Relaxed structures: ZrSnS4

One point defect at a time was put into ZrSnS4: Sn-on-S antisite (next to 2 Sn and 1 Zr); S vacancy (next to 1 Sn and 2 Zr); H interstitial. The perfect cell has 24 atoms. Its lattice was held, and the atoms relaxed.

ZrSnS4 (Imma), relaxed in r2SCAN (VASP):
{"group": "Imma", "cell": {"a": 7.34, "b": 7.382, "c": 10.587}, "sites": [["S", "8h", 0, 0.0085, 0.7476], ["S", "8i", 0.2429, 0.25, 0.5022], ["Sn", "4d", 0.25, 0.25, 0.75], ["Zr", "4b", 0, 0, 0.5]]}

ZrSnS4 (Imma), relaxed in PBEsol (GPAW):
{"group": "Imma", "cell": {"a": 7.26, "b": 7.278, "c": 10.448}, "sites": [["S", "8h", 0, 0.0051, 0.2489], ["S", "8i", 0.2461, 0.25, 0.4989], ["Sn", "4b", 0, 0, 0.5], ["Zr", "4c", 0.25, 0.25, 0.25]]}

A neutral Sn-on-S antisite (next to 2 Sn and 1 Zr) in ZrSnS4 (Imma), 24-atom cell, relaxed in r2SCAN (VASP):
24
Lattice="0 7.3819 0 7.34 0 0 0 0 -10.5872" pbc="T T T"
Zr 3.67 3.488 -10.548
S 3.67 3.472 -8.046
Sn 1.852 5.64 -7.974
Sn 5.488 5.64 -7.974
S 0 3.832 -7.871
S 0 0.201 -7.828
Sn 3.67 1.224 -6.907
Zr 0 3.898 -5.357
Zr 0 7.37 -5.397
S 1.779 1.923 -5.227
S 5.561 1.923 -5.227
S 1.779 5.612 -5.224
S 5.561 5.612 -5.224
S 3.67 7.326 -2.933
S 0 0.046 -2.756
S 0 3.596 -2.7
Sn 1.793 1.807 -2.569
Sn 5.547 1.807 -2.569
S 3.67 3.486 -2.599
Zr 3.67 7.04 -0.558
S 1.933 1.524 -0.054
S 5.407 1.524 -0.054
S 1.932 5.295 -0.139
S 5.408 5.295 -0.139

A neutral Sn-on-S antisite (next to 2 Sn and 1 Zr) in ZrSnS4 (Imma), 24-atom cell, relaxed in PBEsol (GPAW):
24
Lattice="0 7.2595 0 7.2784 0 0 0 0 -10.4484" pbc="T T T"
Zr 3.639 3.392 -10.386
S 3.639 3.441 -7.903
Sn 1.833 5.557 -7.888
Sn 5.445 5.557 -7.888
S 0 0.245 -7.778
S 0 3.739 -7.775
Sn 3.639 1.15 -6.835
Zr 0 0.037 -5.354
Zr 0 3.864 -5.278
S 1.771 1.923 -5.169
S 5.507 1.923 -5.169
S 1.786 5.563 -5.158
S 5.493 5.563 -5.158
S 3.639 7.163 -2.919
S 0 0.003 -2.728
S 3.639 3.456 -2.55
S 0 3.578 -2.647
Sn 1.778 1.769 -2.525
Sn 5.501 1.769 -2.525
Zr 3.639 6.901 -0.553
S 1.897 5.172 -0.147
S 5.382 5.172 -0.147
S 1.908 1.46 -0.002
S 5.371 1.46 -0.002

A neutral S vacancy (next to 1 Sn and 2 Zr) in ZrSnS4 (Imma), 24-atom cell, spin-polarized, relaxed in r2SCAN (VASP):
23
Lattice="0 7.3819 0 7.34 0 0 0 0 -10.5872" pbc="T T T"
S 1.841 5.536 -10.511
S 5.412 1.845 -10.36
Sn 5.545 5.536 -8.13
S 3.677 3.764 -7.999
S 3.677 7.309 -7.999
S 0.041 3.747 -7.792
Sn 1.858 5.536 -7.85
S 0.041 7.326 -7.792
S 5.606 1.845 -5.389
S 5.286 5.536 -5.341
Zr 7.011 3.828 -5.163
S 1.6 5.536 -5.234
Zr 7.011 7.245 -5.163
Sn 2.132 1.845 -3.034
S 0.022 3.701 -2.715
S 0.022 7.372 -2.715
S 3.983 3.7 -2.567
S 3.983 7.373 -2.567
Sn 5.725 1.845 -2.247
S 1.861 1.845 -0.393
Zr 3.576 3.698 -0.086
Zr 3.576 7.375 -0.086
S 5.458 5.536 -0.023

A neutral S vacancy (next to 1 Sn and 2 Zr) in ZrSnS4 (Imma), 24-atom cell, spin-polarized, relaxed in PBEsol (GPAW):
23
Lattice="0 7.2595 0 7.2784 0 0 0 0 -10.4484" pbc="T T T"
S 5.406 1.815 -10.261
S 1.828 5.445 -10.344
Sn 5.538 5.445 -8.06
S 3.703 3.649 -7.894
S 3.703 7.24 -7.894
S 0.066 0.018 -7.696
S 0.066 3.612 -7.696
Sn 1.893 5.445 -7.731
S 5.164 5.445 -5.268
S 5.426 1.815 -5.204
Zr 6.891 3.768 -5.183
S 1.555 5.445 -5.163
Zr 6.891 7.121 -5.183
Sn 2.073 1.815 -2.771
S 0.084 3.671 -2.753
S 0.084 7.219 -2.753
S 3.904 3.7 -2.539
S 3.904 7.189 -2.539
Sn 5.661 1.815 -2.326
S 1.819 1.815 -0.231
Zr 3.583 3.637 -0.059
S 5.456 5.445 -0.089
Zr 3.583 7.253 -0.059

A neutral H interstitial in ZrSnS4 (Imma), 24-atom cell, relaxed in r2SCAN (VASP):
25
Lattice="0 7.3819 0 7.34 0 0 0 0 -10.5872" pbc="T T T"
Sn 5.479 5.536 -8.153
S 3.683 3.732 -8.037
Sn 1.825 5.536 -8.02
S 3.683 7.341 -8.037
S 7.305 3.757 -7.864
S 7.305 7.316 -7.864
S 1.846 5.536 -5.383
S 5.646 5.536 -5.366
Zr 0.171 0.078 -5.292
S 1.929 1.845 -5.293
S 5.66 1.845 -5.286
Zr 0.171 3.613 -5.292
H 4.66 5.536 -4.443
S 0.036 0.025 -2.729
Sn 5.535 1.845 -2.674
S 0.036 3.666 -2.729
S 3.687 0.038 -2.626
Sn 1.85 1.845 -2.594
S 3.687 3.653 -2.626
S 5.471 1.845 -0.071
S 5.488 5.536 -0.077
Zr 3.679 0.01 -0.036
S 1.882 1.845 -0.029
Zr 3.679 3.681 -0.036
S 1.891 5.536 -0.012

A neutral H interstitial in ZrSnS4 (Imma), 24-atom cell, relaxed in PBEsol (GPAW):
25
Lattice="0 7.2595 0 7.2784 0 0 0 0 -10.4484" pbc="T T T"
S 1.86 1.815 -10.432
Sn 1.779 5.445 -7.955
Sn 5.403 5.445 -8.012
S 3.626 -0.001 -7.922
S 3.626 3.63 -7.922
S 7.222 3.659 -7.762
S 7.222 7.231 -7.762
S 5.625 1.815 -5.266
S 1.875 5.445 -5.31
S 5.611 5.445 -5.275
Zr 0.206 0.07 -5.214
S 1.958 1.815 -5.24
Zr 0.206 3.559 -5.214
H 4.624 5.445 -4.318
Sn 5.467 1.815 -2.678
S 0.017 3.649 -2.681
S 0.017 7.24 -2.681
S 3.641 3.634 -2.608
S 3.641 7.256 -2.608
Sn 1.815 1.815 -2.539
S 5.449 1.815 -0.069
S 1.869 5.445 -0.074
S 5.468 5.445 -0.085
Zr 3.666 0.009 -0.035
Zr 3.666 3.621 -0.035
